Relaxed structures: PbZrTe3

One point defect at a time was put into PbZrTe3: Zr vacancy; Te vacancy (site 3 of 3). The perfect cell has 35 atoms. Its lattice was held, and the atoms relaxed.

A neutral Zr vacancy in PbZrTe3 (R3m), 35-atom cell, relaxed in rev-vdW-DF2 (VASP):
{"group": "R3", "cell": {"a": 10.836, "c": 33.278}, "sites": [["Pb", "3a", 0, 0, 0.8817], ["Pb", "9b", 0.0477, 0.8089, 0.5502], ["Pb", "9b", 0.1383, 0.4299, 0.8844], ["Te", "3a", 0, 0, 0.0684], ["Te", "3a", 0, 0, 0.2983], ["Te", "3a", 0, 0, 0.495], ["Te", "9b", 0.044, 0.8076, 0.1613], ["Te", "9b", 0.0469, 0.8092, 0.9644], ["Te", "9b", 0.048, 0.8079, 0.7332], ["Te", "9b", 0.14, 0.4267, 0.4943], ["Te", "9b", 0.1411, 0.426, 0.299], ["Te", "9b", 0.1421, 0.4279, 0.0685], ["Zr", "9b", 0.0523, 0.8097, 0.3509], ["Zr", "9b", 0.1443, 0.4244, 0.6843]]}

A neutral Te vacancy (site 3 of 3) in PbZrTe3 (R3m), 35-atom cell, relaxed in rev-vdW-DF2 (VASP):
{"group": "R3", "cell": {"a": 10.836, "c": 33.278}, "sites": [["Pb", "3a", 0, 0, 0.1686], ["Pb", "9b", 0.0391, 0.8312, 0.8326], ["Pb", "9b", 0.1475, 0.4241, 0.1679], ["Te", "3a", 0, 0, 0.355], ["Te", "3a", 0, 0, 0.584], ["Te", "9b", 0.043, 0.8045, 0.2498], ["Te", "9b", 0.0497, 0.8098, 0.0216], ["Te", "9b", 0.0581, 0.8099, 0.4474], ["Te", "9b", 0.1419, 0.4278, 0.5842], ["Te", "9b", 0.1434, 0.4286, 0.3553], ["Te", "9b", 0.1451, 0.4197, 0.7814], ["Zr", "3a", 0, 0, 0.9712], ["Zr", "9b", 0.0483, 0.8104, 0.6371], ["Zr", "9b", 0.1418, 0.4308, 0.97]]}
